Orthorhombic Al2AsSbO8 from first principles

Al2AsSbO8 was modelled from Al2BiPO8 (P222; itself made from AlPS4 by substitution) by replacing Bi by As, then replacing P by Sb.

We optimised the atoms and lattice with plane-wave PBE+D3(BJ) in VASP, keeping the symmetry. We then ran the hybrid HSE06@PBE (GPAW) and r2SCAN (VASP) on the result. For comparison we relaxed it with the machine-learned potential SevenNet-0+D3(BJ).

Computing times, on virtual CPUs of a shared server
Method | k-points | One run
PBE+D3(BJ) (VASP) | 6×6×4 | not given
r2SCAN (VASP) | 6×6×4 | not given
HSE06@PBE (GPAW) | 3×3×2 | 86 s on 4 CPUs
SevenNet-0+D3(BJ) | n/a | under 1 s on 1 CPU
One run is the wall time to compute the 12-atom cell from scratch, at fixed geometry with those k-points, plus any analysis of its bands, orbitals and charges, which differs between methods.

A machine-learned potential finds that this structure, once disturbed, distorts and gains at least 348 meV per atom.

The crystal is orthorhombic, P222 (No. 16), with a = 5.074 Å, b = 5.380 Å, c = 6.678 Å. Its sites are O 4u (0.200, 0.237, 0.123), 4u (0.240, 0.177, 0.622); Al 1a (0, 0, 0), 1f (1/2, 0, 1/2); Sb 1c (0, 1/2, 0); As 1d (0, 0, 1/2). Al has 4 O at 1.82 to 1.83 Å; Sb has 4 O at 1.93 Å; As has 4 O at 1.75 Å.

At 0 K, SevenNet-0+D3(BJ) finds it unstable, with imaginary vibration in a supercell of 48 atoms (down to 62i cm⁻¹).

Property | Method and value
Band gap (eV) | PBE+D3(BJ) gives 2.50, HSE06@PBE gives 4.24, r2SCAN gives 3.05
Formation energy (eV/atom) | PBE+D3(BJ) gives −1.636, SevenNet-0+D3(BJ) gives −1.659
Volume per atom (Å³) | PBE+D3(BJ) gives 15.19, SevenNet-0+D3(BJ) gives 14.94
Harmonic-mean electron mass (m_e) | PBE+D3(BJ) gives 0.503

In PBE+D3(BJ) the gap is indirect; the valence edge is mainly O p; the conduction edge is mainly O p and O s.